Orthorhombic Re2Co3B3C2 from first principles

The starting structure is that of W2Ir3B5 (Imm2), with Ir replaced by Co, W replaced by Re, and the B on one of its sites replaced by C.

VASP relaxed the atoms and the lattice in PBE, with PBE PAW potentials (B, C, Co, Re), a 520 eV cutoff, Gaussian smearing of 0.1 eV and 10×6×2 k-points along the computed cell's own vectors. The spins are collinear and spin–orbit coupling is left out, so no moment has an orbital part. An atom's moment is the part within a sphere round it, so the atoms' moments needn't add up to the cell's. In a test, such moments on V to Ni lay typically 0.2 to 0.4 μB from measured ordered moments. In a test, a search of spin orders like the one below ended with antiparallel spins for three in four known antiferromagnets, and with parallel ones for seven in eight ferromagnets.

Computing times, on virtual CPUs of a shared Intel Xeon server
Method | k-points | Work | Runs | Total CPU time
PBE (VASP) | 10×6×2 | 1 cell of 20 atoms, relaxed | 9 | 4.8 h
A total includes any relaxation, mostly from another method's geometry, and further runs for band edges, spin states, other properties or references, whose cells and meshes can differ.

The PBE formation energy is against the pure elements, each relaxed by the same method, and has no fitted corrections. In a test on known compounds, such values lay typically 0.05 eV per atom from measured enthalpies, and over 0.18 in one case of ten.

Net spin moment of the 20-atom cell: PBE gives 0.00 μB
Formation energy: PBE gives 0.065 eV/atom
Volume: PBE gives 9.11 Å³ per atom

In PBE the state given has antiparallel spins that cancel, and no gap or one of under 0.1 eV. Its spins started with sizes of 2.5 μB on Co. The cell was doubled to hold this order. The crystal was first relaxed from a start with parallel spins, and two other patterns of signs were then tried at that geometry. The lower lay 13 meV per atom of Co below the first state, so it was relaxed in its turn and is the one given. The first had parallel spins, with a net moment of 3.92 μB for this cell. An order that wasn't tried may lie lower. The relaxation kept the symmetry of the atoms and their starting spins. Any distortions of under 0.02 Å were then averaged out.

As the formation energy is positive, the crystal is unstable against its elements in this method.

The crystal is orthorhombic (Imm2). Its 20-atom cell in POSCAR format:
Re2Co3B3C2
1.0
-2.7706 0 0
0 0 -4.4475
0 -14.7836 0
B C Co Re
6 4 6 4
Direct
0 0.3096 0.2174
0.5 0.8096 0.2826
0.5 0.6825 0
0.5 0.8096 0.7174
0 0.3096 0.7826
0 0.1825 0.5
0 0.6816 0.2196
0.5 0.1816 0.2804
0.5 0.1816 0.7196
0 0.6816 0.7804
0 0.0113 0
0.5 0.0008 0.4122
0 0.5008 0.0878
0.5 0.5113 0.5
0 0.5008 0.9122
0.5 0.0008 0.5878
0.5 0.9878 0.1464
0 0.4878 0.3536
0 0.4878 0.6464
0.5 0.9878 0.8536

Spin moments in μB, in the same order of atoms:
PBE: 0.00 0.00 −0.04 0.00 0.00 0.04 0.01 −0.01 −0.01 0.01 0.73 −0.71 0.71 −0.73 0.71 −0.71 0.08 −0.08 −0.08 0.08